Relaxed structures: TiIrO4

In TiIrO4, one Ir atom in 4 was replaced by Al, Rh or In. All runs used one cell of 24 atoms, in which the atoms and the lattice relaxed.

Al substituting for Ir in TiIrO4 (Cmmm), 1 in 4, relaxed in r2SCAN:
{"group": "Immm", "cell": {"a": 6.409, "b": 6.424, "c": 12.074}, "sites": [["Al", "2b", 0, 0.5, 0.5], ["Ir", "2d", 0, 0.5, 0], ["Ir", "4j", 0, 0.5, 0.2556], ["O", "4e", 0.1962, 0, 0], ["O", "4f", 0.1955, 0, 0.5], ["O", "8l", 0, 0.3051, 0.3819], ["O", "8l", 0, 0.3084, 0.1274], ["O", "8m", 0.1945, 0, 0.2477], ["Ti", "4i", 0, 0, 0.1192], ["Ti", "4i", 0, 0, 0.3733]]}

Al substituting for Ir in TiIrO4 (Cmmm), 1 in 4, relaxed in PBEsol:
{"group": "Immm", "cell": {"a": 6.396, "b": 6.415, "c": 12.042}, "sites": [["Al", "2b", 0, 0.5, 0.5], ["Ir", "2d", 0, 0.5, 0], ["Ir", "4j", 0, 0.5, 0.2556], ["O", "4e", 0.196, 0, 0], ["O", "4f", 0.1956, 0, 0.5], ["O", "8l", 0, 0.3049, 0.3815], ["O", "8l", 0, 0.3089, 0.1276], ["O", "8m", 0.195, 0, 0.2477], ["Ti", "4i", 0, 0, 0.1193], ["Ti", "4i", 0, 0, 0.3732]]}

Rh substituting for Ir in TiIrO4 (Cmmm), 1 in 4, relaxed in r2SCAN:
{"group": "Immm", "cell": {"a": 6.426, "b": 6.463, "c": 12.211}, "sites": [["Ir", "2d", 0, 0.5, 0], ["Ir", "4j", 0, 0.5, 0.2513], ["O", "4e", 0.1905, 0, 0], ["O", "4f", 0.1936, 0, 0.5], ["O", "8l", 0, 0.3034, 0.3746], ["O", "8l", 0, 0.3069, 0.1257], ["O", "8m", 0.1937, 0, 0.2492], ["Rh", "2b", 0, 0.5, 0.5], ["Ti", "4i", 0, 0, 0.1224], ["Ti", "4i", 0, 0, 0.3745]]}

In substituting for Ir in TiIrO4 (Cmmm), 1 in 4, relaxed in r2SCAN:
{"group": "Immm", "cell": {"a": 6.496, "b": 6.515, "c": 12.293}, "sites": [["In", "2b", 0, 0.5, 0.5], ["Ir", "2d", 0, 0.5, 0], ["Ir", "4j", 0, 0.5, 0.2485], ["O", "4e", 0.1817, 0, 0], ["O", "4f", 0.1936, 0, 0.5], ["O", "8l", 0, 0.2931, 0.3648], ["O", "8l", 0, 0.3079, 0.1248], ["O", "8m", 0.1966, 0, 0.2468], ["Ti", "4i", 0, 0, 0.1223], ["Ti", "4i", 0, 0, 0.3737]]}

In substituting for Ir in TiIrO4 (Cmmm), 1 in 4, relaxed in PBEsol:
{"group": "Immm", "cell": {"a": 6.479, "b": 6.503, "c": 12.264}, "sites": [["In", "2b", 0, 0.5, 0.5], ["Ir", "2d", 0, 0.5, 0], ["Ir", "4j", 0, 0.5, 0.2484], ["O", "4e", 0.1815, 0, 0], ["O", "4f", 0.1941, 0, 0.5], ["O", "8l", 0, 0.293, 0.3639], ["O", "8l", 0, 0.3085, 0.1247], ["O", "8m", 0.1967, 0, 0.2467], ["Ti", "4i", 0, 0, 0.1227], ["Ti", "4i", 0, 0, 0.374]]}
